Relaxed structures: GaAlN2

Biaxial strain was applied to GaAlN2 in the (11-20) plane. Positive strain is tensile. Indices refer to the conventional cell of the ordered crystal (R3m). On the cubic axes of the simpler crystal in which Al and Ga aren't told apart, (11-20) is of the type {110}. The atoms and the rest of the lattice relaxed, so that the only stress is the imposed one.

GaAlN2 (R3m), +1% biaxial strain in the (11-20) plane, relaxed in PBEsol:
{"group": "Cm", "cell": {"a": 5.491, "b": 3.123, "c": 5.488, "beta": 109.48}, "sites": [["Al", "2a", 0.0006, 0, 0.0004], ["Ga", "2a", 0.0005, 0.5, 0.4989], ["N", "2a", 0.3718, 0, 0.1179], ["N", "2a", 0.377, 0.5, 0.6328]]}

GaAlN2 (R3m), +2% biaxial strain in the (11-20) plane, relaxed in PBEsol:
{"group": "Cm", "cell": {"a": 5.545, "b": 3.108, "c": 5.543, "beta": 109.48}, "sites": [["Al", "2a", 0.4991, 0.5, 0], ["Ga", "2a", 0.4989, 0, 0.5015], ["N", "2a", 0.1234, 0, 0.3668], ["N", "2a", 0.1287, 0.5, 0.8817]]}

GaAlN2 (R3m), +3% biaxial strain in the (11-20) plane, relaxed in PBEsol:
{"group": "Cm", "cell": {"a": 5.6, "b": 3.095, "c": 5.597, "beta": 109.48}, "sites": [["Al", "2a", 0.4989, 0.5, 0.0004], ["Ga", "2a", 0.4984, 0, 0.5018], ["N", "2a", 0.1236, 0, 0.3664], ["N", "2a", 0.1291, 0.5, 0.8813]]}

GaAlN2 (R3m), +3% biaxial strain in the (11-20) plane, other dimensions held, relaxed in PBEsol:
{"group": "Cm", "cell": {"a": 5.6, "b": 3.139, "c": 5.597, "beta": 109.48}, "sites": [["Al", "2a", 0.0008, 0, 0], ["Ga", "2a", 0.001, 0.5, 0.4987], ["N", "2a", 0.3715, 0, 0.1182], ["N", "2a", 0.3767, 0.5, 0.6331]]}
